Relaxed structures from a DFT study of Zn on Mg's site in MgO (Fm-3m)

They can include metastable forms and reference structures, such as a clean host or a free molecule. Learned potentials proposed many of the starting structures, and made any amorphous part.

A periodic cell (Mg38O39Zn), relaxed in r2SCAN:
78
Lattice="-6.306 4.204 6.306 -6.306 -6.306 4.204 6.306 4.204 6.306" pbc="T T T"
O -2.099 -2.103 2.095
Mg -2.1 -0.002 2.096
O 0.001 -0.001 2.125
Mg -4.203 -4.208 4.2
O -4.203 -2.104 4.199
Mg -2.103 -2.103 4.198
Mg -4.202 -0.001 4.2
O -2.101 -0.001 4.2
Mg 0.002 -0.001 4.211
O -4.204 2.101 4.201
Mg -2.101 2.1 4.201
O 0.001 2.1 4.2
Mg 2.103 2.1 4.201
Mg -6.306 -4.208 6.299
O -4.206 -4.207 6.301
O -6.305 -2.106 6.301
Mg -4.202 -2.104 6.3
O -2.102 -2.104 6.299
Mg -6.305 -0.013 6.303
O -4.202 -0.004 6.302
Mg -2.102 -0.003 6.302
O 0.001 -0.002 6.302
O -6.305 2.072 6.302
Mg -4.204 2.102 6.301
O -2.099 2.099 6.302
Mg 0.001 2.099 6.303
O 2.102 2.099 6.303
O -4.176 4.202 6.302
Mg -2.09 4.202 6.302
O -8.404 -2.106 8.403
Mg -6.305 -2.105 8.401
O -4.204 -2.105 8.402
Mg -2.099 -2.104 8.405
Mg -8.408 -0.003 8.404
O -6.306 -0.004 8.405
Mg -4.204 -0.002 8.403
O -2.101 -0.004 8.405
Mg 0 -0.004 8.405
Mg -6.304 2.102 8.402
O -4.204 2.102 8.401
Mg -2.101 2.101 8.403
O 0.002 2.102 8.403
Mg 2.103 2.1 8.404
Mg -4.203 4.202 8.403
O -2.098 4.204 8.405
Mg 0.001 4.204 8.406
O 2.102 4.202 8.405
O -6.305 -2.103 10.505
Mg -4.214 -2.103 10.506
O -2.129 -2.104 10.505
O -8.404 -0.001 10.505
Mg -6.304 0.001 10.504
O -4.204 -0.001 10.504
Mg -2.099 -0.003 10.506
O 0.002 0.026 10.505
O -6.306 2.101 10.505
Mg -4.203 2.101 10.504
O -2.103 2.103 10.505
Mg 0 2.111 10.504
O -4.202 4.204 10.508
Mg -2.102 4.205 10.507
O 0.001 4.202 10.506
O -2.1 6.307 10.507
Mg 0.002 6.306 10.508
Mg -8.408 -0.002 12.607
O -6.306 -0.003 12.606
Mg -4.204 -0.002 12.607
O -2.099 -0.004 12.606
Mg -6.304 2.099 12.596
O -4.202 2.1 12.606
Mg -2.103 2.099 12.607
Mg -4.202 4.201 12.61
O -2.102 4.201 12.609
Mg -2.099 6.305 12.608
Zn 0.001 8.406 12.608
O -6.305 2.1 14.682
Mg -4.204 2.1 14.712
O -4.205 4.201 14.712

A periodic cell (Mg38O39Zn, charge -2), relaxed in r2SCAN:
78
Lattice="-6.306 4.204 6.306 -6.306 -6.306 4.204 6.306 4.204 6.306" pbc="T T T"
O -2.107 -2.106 2.098
Mg -2.076 0 2.071
O 0.001 0.001 2.337
Mg -4.228 -4.232 4.196
O -4.182 -2.082 4.192
Mg -2.104 -2.093 4.19
Mg -4.198 0.008 4.21
O -2.121 0.006 4.222
O -4.199 2.101 4.199
Mg -2.097 2.1 4.205
O 0.001 2.127 4.224
Mg 2.099 2.1 4.205
Mg 0.001 0.012 4.266
Mg -6.304 -4.235 6.27
O -4.197 -4.206 6.302
O -6.306 -2.098 6.312
Mg -4.198 -2.114 6.292
O -2.121 -2.112 6.28
Mg -6.305 -0.07 6.316
O -4.184 -0.024 6.309
Mg -2.106 -0.013 6.311
O 0.001 0.008 6.295
O -6.305 1.858 6.305
Mg -4.227 2.127 6.305
O -2.076 2.075 6.307
Mg 0.001 2.086 6.311
O 2.079 2.075 6.306
O 0.001 4.202 6.302
Mg 2.032 4.202 6.302
O 3.961 4.202 6.302
O -8.383 -2.109 8.379
Mg -6.305 -2.114 8.389
O -4.227 -2.108 8.38
Mg -2.077 -2.106 8.431
Mg -8.402 -0.008 8.403
O -6.304 -0.027 8.43
Mg -4.206 -0.007 8.403
O -2.105 0 8.404
Mg 0.002 -0.032 8.434
Mg -6.306 2.131 8.373
O -4.199 2.099 8.403
Mg -2.098 2.106 8.404
O 0 2.125 8.377
Mg 2.098 2.106 8.403
Mg -4.227 4.205 8.376
O -2.077 4.207 8.427
Mg 0.002 4.212 8.418
O 2.08 4.207 8.428
O -10.265 -2.104 10.505
Mg -8.337 -2.103 10.505
O -8.384 0.023 10.5
Mg -6.306 0.012 10.496
O -4.228 0.023 10.501
Mg -2.077 -0.028 10.502
O 0 0.241 10.501
O -6.303 2.09 10.512
Mg -4.197 2.111 10.496
O -2.119 2.122 10.498
Mg 0.003 2.168 10.491
O -4.184 4.21 10.528
Mg -2.106 4.212 10.515
O 0.001 4.196 10.495
O -2.106 6.304 10.505
Mg 0.001 6.333 10.537
Mg -6.306 2.086 12.541
Mg -8.402 -0.002 12.602
O -6.304 -0.028 12.583
Mg -4.206 -0.002 12.603
O -2.105 -0.003 12.609
O -4.184 2.092 12.585
Mg -2.107 2.09 12.598
Mg -4.198 4.191 12.617
O -2.121 4.18 12.615
Mg -2.076 6.331 12.611
O -6.305 2.097 14.471
Mg -4.227 2.098 14.736
O -4.197 4.204 14.71
Zn -6.305 2.1 16.812

A periodic cell (Mg38O39Zn, charge -1, atomic moments summing to 0.6 μB), relaxed in r2SCAN:
78
Lattice="-6.306 4.204 6.306 -6.306 -6.306 4.204 6.306 4.204 6.306" pbc="T T T"
O -2.107 -2.106 2.094
Mg -2.098 -0.003 2.088
O -0.001 -0.003 2.172
Mg -4.211 -4.211 4.194
O -4.201 -2.097 4.193
Mg -2.106 -2.103 4.193
Mg -4.206 0 4.198
O -2.111 -0.002 4.202
Mg -0.003 0.001 4.216
O -4.205 2.099 4.195
Mg -2.103 2.099 4.196
O -0.003 2.107 4.203
Mg 2.097 2.097 4.196
Mg -6.308 -4.213 6.291
O -4.204 -4.207 6.298
O -6.31 -2.103 6.301
Mg -4.206 -2.108 6.294
O -2.111 -2.109 6.291
Mg -6.309 -0.025 6.3
O -4.202 -0.01 6.299
Mg -2.106 -0.007 6.301
O -0.004 -0.002 6.295
O -6.307 2.014 6.297
Mg -4.211 2.104 6.298
O -2.096 2.092 6.298
Mg -0.001 2.094 6.3
O 2.094 2.092 6.298
O -8.403 -2.106 8.391
Mg -6.308 -2.109 8.396
O -4.212 -2.108 8.393
Mg -2.098 -2.107 8.405
Mg -8.409 -0.004 8.4
O -6.307 -0.011 8.406
Mg -4.206 -0.006 8.399
O -2.105 -0.003 8.399
Mg -0.002 -0.009 8.406
Mg -6.31 2.105 8.392
O -4.206 2.097 8.4
Mg -2.104 2.099 8.399
O -0.004 2.106 8.392
Mg 2.097 2.1 8.399
Mg -4.211 4.201 8.393
O -2.097 4.2 8.405
Mg -0.002 4.203 8.402
O 2.094 4.202 8.405
O -10.432 -2.105 10.501
Mg -8.388 -2.106 10.5
O -6.308 -2.107 10.501
Mg -4.229 -2.107 10.501
O -2.186 -2.106 10.502
O -8.404 0.003 10.5
Mg -6.309 -0.001 10.498
O -4.213 0.001 10.501
Mg -2.098 -0.009 10.5
O -0.002 0.082 10.501
O -6.308 2.095 10.503
Mg -4.205 2.1 10.499
O -2.11 2.104 10.498
Mg -0.002 2.121 10.498
O -4.201 4.201 10.507
Mg -2.106 4.202 10.504
O -0.004 4.199 10.497
O -2.106 6.301 10.501
Mg -0.002 6.31 10.508
Mg -8.409 -0.005 12.602
O -6.308 -0.012 12.596
Mg -4.208 -0.003 12.603
O -2.106 -0.003 12.603
Mg -6.309 2.094 12.582
O -4.201 2.096 12.597
Mg -2.106 2.095 12.599
Mg -4.207 4.198 12.605
O -2.11 4.193 12.605
Mg -2.098 6.307 12.605
O -6.308 2.098 14.626
Mg -4.211 2.099 14.711
O -4.204 4.202 14.704
Zn -6.307 2.1 16.809

A periodic cell (Mg38O39Zn, charge +1, atomic moments summing to 0.9 μB), relaxed in r2SCAN:
78
Lattice="-6.306 4.204 6.306 -6.306 -6.306 4.204 6.306 4.204 6.306" pbc="T T T"
O -2.099 -2.1 2.095
Mg -2.108 -0.001 2.103
O 0.001 0.001 2.099
Mg -4.195 -4.203 4.198
O -4.207 -2.105 4.199
Mg -2.102 -2.103 4.197
Mg -4.201 0.002 4.201
O -2.098 -0.001 4.199
Mg 0.001 -0.001 4.221
O -4.205 2.103 4.204
Mg -2.102 2.1 4.199
O 0.001 2.096 4.199
Mg 2.103 2.1 4.199
Mg -6.305 -4.204 6.307
O -4.205 -4.208 6.298
O -6.305 -2.111 6.296
Mg -4.201 -2.107 6.3
O -2.099 -2.104 6.301
Mg -6.305 -0.023 6.302
O -4.208 -0.001 6.302
Mg -2.102 -0.003 6.304
O 0.001 -0.006 6.307
O -6.305 2.104 6.306
Mg -4.195 2.097 6.303
O -2.1 2.102 6.302
Mg 0.001 2.099 6.304
O 2.102 2.102 6.302
O -4.196 4.202 6.302
O -8.407 -2.104 8.405
Mg -6.305 -2.107 8.399
O -4.204 -2.104 8.405
Mg -2.108 -2.105 8.398
Mg -8.407 -0.001 8.403
O -6.305 0 8.398
Mg -4.202 -0.001 8.403
O -2.099 -0.005 8.406
Mg 0.001 0.001 8.396
Mg -6.305 2.098 8.411
O -4.205 2.103 8.401
Mg -2.102 2.1 8.404
O 0.001 2.098 8.41
Mg 2.103 2.099 8.404
Mg -4.196 4.203 8.409
O -2.1 4.202 8.402
Mg 0.001 4.206 8.408
O 2.103 4.202 8.402
Mg -8.385 -2.104 10.506
O -6.305 -2.104 10.506
Mg -4.225 -2.104 10.506
O -2.108 -2.104 10.505
O -8.407 -0.003 10.505
Mg -6.305 0 10.503
O -4.204 -0.003 10.504
Mg -2.11 0.001 10.504
O 0.001 -0.005 10.502
O -6.305 2.104 10.5
Mg -4.201 2.101 10.503
O -2.096 2.1 10.505
Mg 0.002 2.121 10.506
O -4.206 4.203 10.506
Mg -2.103 4.206 10.507
O 0.001 4.208 10.511
O -2.099 6.307 10.509
Mg 0.001 6.301 10.5
Mg -8.407 -0.002 12.608
O -6.305 0.002 12.608
Mg -4.202 -0.002 12.608
O -2.098 -0.005 12.604
Mg -6.305 2.099 12.585
O -4.206 2.1 12.607
Mg -2.103 2.096 12.607
Mg -4.202 4.201 12.61
O -2.096 4.203 12.608
Mg -2.109 6.301 12.609
O -6.306 2.097 14.708
Mg -4.196 2.099 14.704
O -4.204 4.199 14.712
Zn -6.305 2.1 16.811

A periodic cell (Mg79O80Zn), relaxed in r2SCAN:
160
Lattice="-4.204 8.408 8.408 -8.408 8.408 -4.204 -4.204 -8.408 8.408" pbc="T T T"
O -4.204 4.204 -2.102
Mg -8.407 6.308 -2.104
O -6.307 6.308 -2.104
O -8.408 8.409 -2.074
Zn 0 0 0.001
O -4.205 2.102 0
Mg -2.1 2.101 0
Mg -8.408 4.204 0
O -6.306 4.204 0
Mg -4.204 4.204 0
O -8.408 6.306 0.001
Mg -6.306 6.306 -0.001
O -10.509 8.408 0.001
Mg -8.407 8.408 0.012
Mg -6.306 0 2.102
O -4.204 0 2.102
Mg -2.101 0 2.1
O -10.512 2.101 2.105
Mg -8.409 2.102 2.102
O -6.306 2.102 2.102
Mg -4.203 2.102 2.102
O -2.1 2.1 2.101
Mg -10.51 4.203 2.102
O -8.408 4.204 2.102
Mg -6.306 4.204 2.102
O -4.204 4.204 2.102
O -10.51 6.306 2.102
Mg -8.408 6.306 2.103
O -6.306 6.306 2.102
Mg -10.51 8.408 2.103
O -8.408 8.408 2.107
Mg -6.306 8.408 2.102
O -10.51 10.51 2.102
Mg -8.408 10.51 2.103
Mg -10.51 12.612 2.102
O -2.102 -4.204 4.204
Mg -6.305 -2.102 4.204
O -4.203 -2.102 4.204
Mg -2.101 -2.102 4.203
O -10.483 0 4.205
Mg -8.396 0 4.204
O -6.3 0 4.204
Mg -4.201 0 4.204
Mg -10.51 2.099 4.204
O -8.406 2.102 4.204
Mg -6.305 2.102 4.204
O -4.203 2.102 4.204
Mg -2.101 2.102 4.204
O -10.509 4.204 4.204
Mg -8.408 4.204 4.204
O -6.306 4.204 4.204
Mg -4.204 4.204 4.204
O -2.102 4.204 4.204
Mg -10.51 6.306 4.204
O -8.408 6.306 4.205
Mg -6.306 6.306 4.205
O -4.204 6.306 4.203
O -10.51 8.408 4.205
Mg -8.408 8.408 4.206
O -6.306 8.408 4.204
Mg -10.51 10.509 4.204
O -8.408 10.51 4.205
O -10.509 12.611 4.204
Mg -6.306 -4.205 6.306
O -4.204 -4.204 6.305
Mg -8.408 -2.102 6.305
O -6.306 -2.102 6.306
Mg -4.204 -2.102 6.306
Mg -10.51 0 6.305
O -8.407 0 6.305
Mg -6.305 0 6.306
O -4.203 0 6.306
Mg -12.613 2.1 6.303
O -10.513 2.1 6.305
Mg -8.409 2.102 6.306
O -6.306 2.102 6.306
Mg -4.204 2.102 6.306
O -12.612 4.204 6.306
Mg -10.51 4.203 6.306
O -8.408 4.204 6.306
Mg -6.306 4.205 6.306
O -4.204 4.204 6.306
Mg -12.612 6.306 6.306
O -10.51 6.306 6.306
Mg -8.408 6.306 6.306
O -6.305 6.309 6.308
Mg -4.203 6.308 6.308
O -12.613 8.408 6.306
Mg -10.511 8.408 6.306
O -8.409 8.408 6.307
Mg -6.304 8.408 6.307
Mg -12.612 10.51 6.306
O -10.51 10.51 6.306
Mg -8.408 10.51 6.307
O -12.612 12.612 6.306
Mg -10.51 12.613 6.306
O -4.203 -6.279 8.407
O -6.306 -4.203 8.408
Mg -4.204 -4.192 8.408
O -8.408 -2.102 8.407
Mg -6.306 -2.101 8.408
O -4.204 -2.098 8.408
O -10.509 0 8.408
Mg -8.408 0 8.406
O -6.306 0 8.407
Mg -4.204 0 8.408
O -12.612 2.102 8.408
Mg -10.51 2.102 8.408
O -8.408 2.102 8.407
Mg -6.306 2.102 8.408
O -4.204 2.098 8.408
Mg -12.612 4.204 8.408
O -10.51 4.204 8.408
Mg -8.408 4.204 8.408
O -6.306 4.203 8.408
Mg -4.204 4.192 8.408
O -12.613 6.306 8.408
Mg -10.511 6.306 8.408
O -8.409 6.306 8.408
Mg -6.304 6.307 8.408
O -4.204 6.278 8.409
Mg -12.615 8.408 8.408
O -10.516 8.408 8.408
Mg -8.42 8.408 8.408
O -6.334 8.408 8.408
O -12.613 10.51 8.408
Mg -10.511 10.51 8.408
Mg -6.306 -4.205 10.51
Mg -8.408 -2.102 10.509
O -6.306 -2.102 10.51
O -8.408 0 10.505
Mg -6.306 0 10.509
O -10.51 2.102 10.51
Mg -8.408 2.102 10.509
O -6.306 2.102 10.51
O -12.612 4.204 10.51
Mg -10.51 4.204 10.51
O -8.408 4.204 10.51
Mg -6.306 4.205 10.51
O -14.715 6.307 10.511
Mg -12.612 6.306 10.51
O -10.51 6.306 10.51
Mg -8.407 6.306 10.51
O -6.304 6.307 10.507
Mg -14.715 8.408 10.512
O -12.612 8.408 10.51
Mg -6.307 -2.102 12.612
Mg -8.408 0 12.6
O -6.307 0 12.612
Mg -10.51 2.102 12.613
O -8.408 2.102 12.611
Mg -6.307 2.102 12.613
Mg -12.612 4.204 12.612
O -10.51 4.204 12.612
Mg -8.408 4.204 12.612
Mg -14.715 6.308 12.612
O -12.611 6.305 12.612
O -8.408 0 14.686
O -10.51 2.1 14.716
Mg -8.409 2.1 14.716

A periodic cell (Mg38O39Zn), relaxed in HSE06:
78
Lattice="-6.306 4.204 6.306 -6.306 -6.306 4.204 6.306 4.204 6.306" pbc="T T T"
O -2.099 -2.103 2.095
Mg -2.1 -0.002 2.096
O 0.001 -0.001 2.125
Mg -4.203 -4.208 4.2
O -4.203 -2.104 4.199
Mg -2.103 -2.103 4.198
Mg -4.202 -0.001 4.2
O -2.101 -0.001 4.2
Mg 0.002 -0.001 4.211
O -4.204 2.101 4.201
Mg -2.101 2.1 4.201
O 0.001 2.1 4.2
Mg 2.103 2.1 4.201
Mg -6.306 -4.208 6.299
O -4.206 -4.207 6.301
O -6.305 -2.106 6.301
Mg -4.202 -2.104 6.3
O -2.102 -2.104 6.299
Mg -6.305 -0.013 6.303
O -4.202 -0.004 6.302
Mg -2.102 -0.003 6.302
O 0.001 -0.002 6.302
O -6.305 2.072 6.302
Mg -4.204 2.102 6.301
O -2.099 2.099 6.302
Mg 0.001 2.099 6.303
O 2.102 2.099 6.303
O -4.176 4.202 6.302
Mg -2.09 4.202 6.302
O -8.404 -2.106 8.403
Mg -6.305 -2.105 8.401
O -4.204 -2.105 8.402
Mg -2.099 -2.104 8.405
Mg -8.408 -0.003 8.404
O -6.306 -0.004 8.405
Mg -4.204 -0.002 8.403
O -2.101 -0.004 8.405
Mg 0 -0.004 8.405
Mg -6.304 2.102 8.402
O -4.204 2.102 8.401
Mg -2.101 2.101 8.403
O 0.002 2.102 8.403
Mg 2.103 2.1 8.404
Mg -4.203 4.202 8.403
O -2.098 4.204 8.405
Mg 0.001 4.204 8.406
O 2.102 4.202 8.405
O -6.305 -2.103 10.505
Mg -4.214 -2.103 10.506
O -2.129 -2.104 10.505
O -8.404 -0.001 10.505
Mg -6.304 0.001 10.504
O -4.204 -0.001 10.504
Mg -2.099 -0.003 10.506
O 0.002 0.026 10.505
O -6.306 2.101 10.505
Mg -4.203 2.101 10.504
O -2.103 2.103 10.505
Mg 0 2.111 10.504
O -4.202 4.204 10.508
Mg -2.102 4.205 10.507
O 0.001 4.202 10.506
O -2.1 6.307 10.507
Mg 0.002 6.306 10.508
Mg -8.408 -0.002 12.607
O -6.306 -0.003 12.606
Mg -4.204 -0.002 12.607
O -2.099 -0.004 12.606
Mg -6.304 2.099 12.596
O -4.202 2.1 12.606
Mg -2.103 2.099 12.607
Mg -4.202 4.201 12.61
O -2.102 4.201 12.609
Mg -2.099 6.305 12.608
Zn 0.001 8.406 12.608
O -6.305 2.1 14.682
Mg -4.204 2.1 14.712
O -4.205 4.201 14.712

A periodic cell (Mg38O39Zn, charge +1, net moment 1 μB), relaxed in HSE06:
78
Lattice="-6.306 4.204 6.306 -6.306 -6.306 4.204 6.306 4.204 6.306" pbc="T T T"
O -2.097 -2.102 2.095
Mg -2.091 -0.005 2.13
O 0.001 -0.006 2.143
Mg -4.188 -4.191 4.198
O -4.219 -2.105 4.198
Mg -2.102 -2.103 4.197
Mg -4.202 0.011 4.198
O -2.11 -0.001 4.214
Mg 0 -0.001 4.218
O -4.209 2.108 4.203
Mg -2.107 2.102 4.2
O 0 2.103 4.211
Mg 2.106 2.101 4.201
Mg -6.304 -4.224 6.332
O -4.207 -4.214 6.298
O -6.304 -2.126 6.292
Mg -4.201 -2.115 6.3
O -2.108 -2.103 6.287
Mg -6.305 -0.049 6.304
O -4.221 0.001 6.302
Mg -2.104 -0.001 6.303
O 0.001 0.006 6.295
Mg -4.194 2.088 6.302
O -2.114 2.114 6.303
Mg -0.003 2.098 6.302
O 2.109 2.114 6.304
O -6.308 2.154 6.303
O 4.261 4.201 6.302
O -8.417 -2.102 8.412
Mg -6.306 -2.113 8.404
O -4.194 -2.104 8.412
Mg -2.091 -2.103 8.371
Mg -8.41 -0.001 8.403
O -6.305 0 8.389
Mg -4.199 -0.003 8.404
O -2.097 -0.004 8.406
Mg 0.002 -0.01 8.371
Mg -6.305 2.108 8.435
O -4.207 2.1 8.401
Mg -2.104 2.099 8.403
O 0.001 2.098 8.416
Mg 2.106 2.099 8.402
Mg -4.214 4.199 8.435
O -2.111 4.202 8.393
Mg 0 4.21 8.4
O 2.112 4.202 8.392
O -10.564 -2.103 10.505
Mg -8.365 -2.103 10.505
O -6.306 -2.104 10.505
Mg -4.249 -2.104 10.504
O 0.003 -0.06 10.503
O -8.413 -0.015 10.502
Mg -6.302 -0.001 10.503
O -4.19 -0.016 10.503
Mg -2.109 0.01 10.504
O -6.302 2.092 10.511
Mg -4.197 2.1 10.504
O -2.08 2.097 10.504
Mg 0.004 2.148 10.502
O -4.196 4.202 10.519
Mg -2.104 4.213 10.505
O 0 4.225 10.513
O -2.097 6.311 10.508
Mg 0 6.322 10.473
Mg -8.41 -0.002 12.605
O -6.304 -0.006 12.594
Mg -4.197 -0.003 12.606
O -2.094 -0.011 12.602
Mg -6.304 2.098 12.587
O -4.194 2.101 12.592
Mg -2.101 2.086 12.607
Mg -4.199 4.203 12.608
O -2.082 4.202 12.607
Mg -2.117 6.289 12.608
Zn 0.001 8.404 12.607
O -6.305 2.104 14.662
Mg -4.213 2.102 14.676
O -4.206 4.2 14.711

A periodic cell (Mg38O39Zn, charge -2), relaxed in HSE06:
78
Lattice="-6.306 4.204 6.306 -6.306 -6.306 4.204 6.306 4.204 6.306" pbc="T T T"
O -2.107 -2.106 2.098
Mg -2.076 0 2.071
O 0.001 0.001 2.337
Mg -4.228 -4.232 4.196
O -4.182 -2.082 4.192
Mg -2.104 -2.093 4.19
Mg -4.198 0.008 4.21
O -2.121 0.006 4.222
O -4.199 2.101 4.199
Mg -2.097 2.1 4.205
O 0.001 2.127 4.224
Mg 2.099 2.1 4.205
Mg 0.001 0.012 4.266
Mg -6.304 -4.235 6.27
O -4.197 -4.206 6.302
O -6.306 -2.098 6.312
Mg -4.198 -2.114 6.292
O -2.121 -2.112 6.28
Mg -6.305 -0.07 6.316
O -4.184 -0.024 6.309
Mg -2.106 -0.013 6.311
O 0.001 0.008 6.295
O -6.305 1.858 6.305
Mg -4.227 2.127 6.305
O -2.076 2.075 6.307
Mg 0.001 2.086 6.311
O 2.079 2.075 6.306
O 0.001 4.202 6.302
Mg 2.032 4.202 6.302
O 3.961 4.202 6.302
O -8.383 -2.109 8.379
Mg -6.305 -2.114 8.389
O -4.227 -2.108 8.38
Mg -2.077 -2.106 8.431
Mg -8.402 -0.008 8.403
O -6.304 -0.027 8.43
Mg -4.206 -0.007 8.403
O -2.105 0 8.404
Mg 0.002 -0.032 8.434
Mg -6.306 2.131 8.373
O -4.199 2.099 8.403
Mg -2.098 2.106 8.404
O 0 2.125 8.377
Mg 2.098 2.106 8.403
Mg -4.227 4.205 8.376
O -2.077 4.207 8.427
Mg 0.002 4.212 8.418
O 2.08 4.207 8.428
O -10.265 -2.104 10.505
Mg -8.337 -2.103 10.505
O -8.384 0.023 10.5
Mg -6.306 0.012 10.496
O -4.228 0.023 10.501
Mg -2.077 -0.028 10.502
O 0 0.241 10.501
O -6.303 2.09 10.512
Mg -4.197 2.111 10.496
O -2.119 2.122 10.498
Mg 0.003 2.168 10.491
O -4.184 4.21 10.528
Mg -2.106 4.212 10.515
O 0.001 4.196 10.495
O -2.106 6.304 10.505
Mg 0.001 6.333 10.537
Mg -6.306 2.086 12.541
Mg -8.402 -0.002 12.602
O -6.304 -0.028 12.583
Mg -4.206 -0.002 12.603
O -2.105 -0.003 12.609
O -4.184 2.092 12.585
Mg -2.107 2.09 12.598
Mg -4.198 4.191 12.617
O -2.121 4.18 12.615
Mg -2.076 6.331 12.611
O -6.305 2.097 14.471
Mg -4.227 2.098 14.736
O -4.197 4.204 14.71
Zn -6.305 2.1 16.812

A periodic cell (Mg38O39Zn, charge -1, net moment 1 μB), relaxed in HSE06:
78
Lattice="-6.306 4.204 6.306 -6.306 -6.306 4.204 6.306 4.204 6.306" pbc="T T T"
O -2.107 -2.106 2.094
Mg -2.098 -0.003 2.088
O -0.001 -0.003 2.172
Mg -4.211 -4.211 4.194
O -4.201 -2.097 4.193
Mg -2.106 -2.103 4.193
Mg -4.206 0 4.198
O -2.111 -0.002 4.202
Mg -0.003 0.001 4.216
O -4.205 2.099 4.195
Mg -2.103 2.099 4.196
O -0.003 2.107 4.203
Mg 2.097 2.097 4.196
Mg -6.308 -4.213 6.291
O -4.204 -4.207 6.298
O -6.31 -2.103 6.301
Mg -4.206 -2.108 6.294
O -2.111 -2.109 6.291
Mg -6.309 -0.025 6.3
O -4.202 -0.01 6.299
Mg -2.106 -0.007 6.301
O -0.004 -0.002 6.295
O -6.307 2.014 6.297
Mg -4.211 2.104 6.298
O -2.096 2.092 6.298
Mg -0.001 2.094 6.3
O 2.094 2.092 6.298
O -8.403 -2.106 8.391
Mg -6.308 -2.109 8.396
O -4.212 -2.108 8.393
Mg -2.098 -2.107 8.405
Mg -8.409 -0.004 8.4
O -6.307 -0.011 8.406
Mg -4.206 -0.006 8.399
O -2.105 -0.003 8.399
Mg -0.002 -0.009 8.406
Mg -6.31 2.105 8.392
O -4.206 2.097 8.4
Mg -2.104 2.099 8.399
O -0.004 2.106 8.392
Mg 2.097 2.1 8.399
Mg -4.211 4.201 8.393
O -2.097 4.2 8.405
Mg -0.002 4.203 8.402
O 2.094 4.202 8.405
O -10.432 -2.105 10.501
Mg -8.388 -2.106 10.5
O -6.308 -2.107 10.501
Mg -4.229 -2.107 10.501
O -2.186 -2.106 10.502
O -8.404 0.003 10.5
Mg -6.309 -0.001 10.498
O -4.213 0.001 10.501
Mg -2.098 -0.009 10.5
O -0.002 0.082 10.501
O -6.308 2.095 10.503
Mg -4.205 2.1 10.499
O -2.11 2.104 10.498
Mg -0.002 2.121 10.498
O -4.201 4.201 10.507
Mg -2.106 4.202 10.504
O -0.004 4.199 10.497
O -2.106 6.301 10.501
Mg -0.002 6.31 10.508
Mg -8.409 -0.005 12.602
O -6.308 -0.012 12.596
Mg -4.208 -0.003 12.603
O -2.106 -0.003 12.603
Mg -6.309 2.094 12.582
O -4.201 2.096 12.597
Mg -2.106 2.095 12.599
Mg -4.207 4.198 12.605
O -2.11 4.193 12.605
Mg -2.098 6.307 12.605
O -6.308 2.098 14.626
Mg -4.211 2.099 14.711
O -4.204 4.202 14.704
Zn -6.307 2.1 16.809

A periodic cell (Mg38O39Zn, charge +1, net moment 1 μB), relaxed in DD-RSH-CAM:
78
Lattice="-6.306 4.204 6.306 -6.306 -6.306 4.204 6.306 4.204 6.306" pbc="T T T"
O -2.094 -2.1 2.09
Mg -2.109 -0.006 2.101
O 0.001 -0.018 2.086
Mg -4.187 -4.191 4.196
O -4.203 -2.098 4.204
Mg -2.108 -2.099 4.204
Mg -4.2 0.005 4.2
O -2.1 -0.002 4.203
Mg 0.001 0.002 4.223
O -4.21 2.103 4.209
Mg -2.095 2.094 4.194
O 0.001 2.089 4.197
Mg 2.097 2.095 4.194
Mg -6.305 -4.201 6.313
O -4.204 -4.214 6.295
O -6.305 -2.138 6.303
Mg -4.19 -2.122 6.302
O -2.103 -2.105 6.305
Mg -6.305 -0.17 6.306
O -4.233 0.014 6.302
Mg -2.095 -0.009 6.304
O 0.001 -0.008 6.311
O -6.305 2.109 6.302
Mg -4.121 2.102 6.303
O -2.089 2.099 6.304
Mg 0.001 2.098 6.301
O 2.091 2.099 6.304
O -4.211 4.187 6.301
O 4.214 4.187 6.301
O -8.403 -2.107 8.4
Mg -6.305 -2.126 8.415
O -4.208 -2.107 8.4
Mg -2.108 -2.107 8.402
Mg -8.407 0.001 8.401
O -6.305 0.013 8.373
Mg -4.202 0.002 8.401
O -2.097 -0.003 8.406
Mg 0.002 0.015 8.39
O -4.21 2.104 8.396
Mg -2.095 2.106 8.412
O 0.001 2.109 8.404
Mg 2.097 2.106 8.412
Mg -4.195 4.198 8.407
O -2.096 4.205 8.401
Mg 0.001 4.201 8.395
O 2.098 4.205 8.401
Mg -6.305 2.102 8.481
Mg 0.001 6.304 10.428
Mg -8.389 -2.098 10.502
O -6.305 -2.099 10.499
Mg -4.221 -2.098 10.502
Zn 0.001 -1.953 10.505
O -8.406 -0.001 10.501
Mg -6.306 -0.003 10.509
O -4.205 -0.001 10.501
Mg -2.118 0.013 10.502
O 0.001 0.04 10.501
O -6.304 2.101 10.513
Mg -4.195 2.105 10.51
O -2.1 2.106 10.51
Mg 0.002 2.102 10.491
O -4.205 4.202 10.509
Mg -2.104 4.209 10.506
O 0.001 4.215 10.538
O -2.094 6.307 10.515
Mg -8.411 -0.006 12.602
O -6.305 -0.001 12.599
Mg -4.198 -0.006 12.602
O -2.099 -0.011 12.601
Mg -6.305 2.102 12.593
O -4.202 2.099 12.611
Mg -2.115 2.082 12.608
Mg -4.209 4.195 12.61
O -2.072 4.218 12.608
Mg -2.182 6.306 12.609
O -6.305 2.084 14.724
Mg -4.197 2.097 14.708
O -4.206 4.201 14.712
